Relaxed structures: Ga3AlO6

The amount of N in Ga3AlO6 was varied, by putting it in place of one O atom (site 1 of 2) in cells of 20 and 10 atoms. In each cell the atoms and the lattice relaxed.

N substituting for O (site 1 of 2) in Ga3AlO6 (R3), 8.33% N, spin-polarized, relaxed in PBE (VASP):
20
Lattice="-5.0363 0.0035 -0.0116 -2.515 -4.334 0.0309 2.5401 -1.5236 9.0512" pbc="T T T"
Ga -2.491 -1.519 0.292
O -5.815 -4.24 1.071
O -3.538 -2.951 1.131
O -0.733 -1.639 1.133
Ga -2.508 -4.367 1.992
Ga -5.016 -2.91 2.654
O -4.081 -4.424 3.407
O -1.78 -2.992 3.403
O -4.181 -1.326 3.394
Al -2.502 -1.463 4.292
Ga -2.5 -4.355 4.844
O -3.286 -2.745 5.596
O -1.005 -1.472 5.57
O -0.726 -4.493 5.657
Ga 0.006 -2.876 6.506
Ga -2.504 -1.483 7.135
O -4.148 -4.271 7.95
N -1.559 -3.011 7.896
O 0.756 -1.563 7.917
Al -2.502 -4.443 8.867

N substituting for O (site 1 of 2) in Ga3AlO6 (R3), 16.7% N, spin-polarized, relaxed in PBE (VASP):
10
Lattice="5.0673 -0.0099 0.0279 -2.5249 -4.3452 0.0447 -0.0312 2.9613 -4.5663" pbc="T T T"
Ga 2.55 1.457 -4.233
O -0.824 -1.282 -3.484
O 1.49 0.034 -3.457
O 4.306 1.327 -3.384
Ga 2.507 -1.372 -2.515
Ga -0.008 0.061 -1.872
N 0.923 -1.492 -1.172
O -1.655 -2.735 -1.077
O 3.262 -0.052 -1.114
Al 0.005 -2.916 -0.161
